Computed properties of In4AuSb2As3 (Imm2)

In4AuSb2As3 was derived from In4GaSb5 (Imm2; itself made from GaAl4Sb5 by substitution) by replacing Ga by Au, then replacing 60% of the Sb by As in an ordered pattern.

Method
Our DFT code relaxed the cell in r2SCAN, with our DFT code's soft PAW datasets, plane waves to 500 eV, Gaussian smearing of 0.1 eV. A copy was also relaxed with the hybrid HSE06 (our DFT code) and PBEsol (our DFT code).

Computing times, on virtual CPUs of a shared AMD EPYC server
Method | k-points | One run
r2SCAN (our DFT code) | 6×6×6 | 2.7 min on 1 CPU
PBEsol (our DFT code) | 6×6×6 | 1.7 min on 1 CPU
r2SCAN+D3(BJ) (VASP) | 6×6×6 | not given
HSE06 (our DFT code) | 6×6×6 | 79 s on 12 CPUs
HSE06 (VASP) | 8×8×8 | not given
One run is the wall time to compute the 10-atom cell from scratch, at fixed geometry with those k-points, plus any analysis of its bands, orbitals and charges, which differs between methods. HSE06 (VASP) takes its exact exchange from every second k-point along each axis.

HSE06 tends to make a metal's bands too wide and its moments too large, so a GGA is often nearer to measurement. The density of states is a broadened average over interpolated bands, and can be 20% or more from the value at the Fermi level itself.

Structure
data_In4AuSb2As3
_symmetry_space_group_name_H-M 'Imm2'
_symmetry_Int_Tables_number 44
_cell_length_a 4.452
_cell_length_b 21.919
_cell_length_c 6.151
_cell_angle_alpha 90
_cell_angle_beta 90
_cell_angle_gamma 90
loop_
_atom_site_label
_atom_site_fract_x
_atom_site_fract_y
_atom_site_fract_z
Au1 0 0 0.9616
In1 0 0.4031 0.0229
In2 0 0.2027 0.9892
As1 0 0.5 0.2841
Sb1 0 0.0945 0.2418
As2 0 0.2995 0.2483

Properties
Property | r2SCAN | HSE06 | PBEsol
Formation energy (eV/atom) | −0.169 | −0.126 | −0.028
Volume per atom (Å³) | 30.01 | 29.97 | 29.59
Bulk modulus (GPa) | n/a | n/a | 53
Density of states within 0.4 eV of E_F (states/eV per atom) | 0.40 | 0.36 | 0.40
Shear modulus (GPa) | n/a | n/a | 7

It has no band gap in r2SCAN. It has none in HSE06 either.

Stability
At 0 K, r2SCAN finds no imaginary vibration at the zone centre. Its r2SCAN energy of mixing from In4AuSb5 and In4AuAs5 in the Imm2 structure is +3 meV/atom.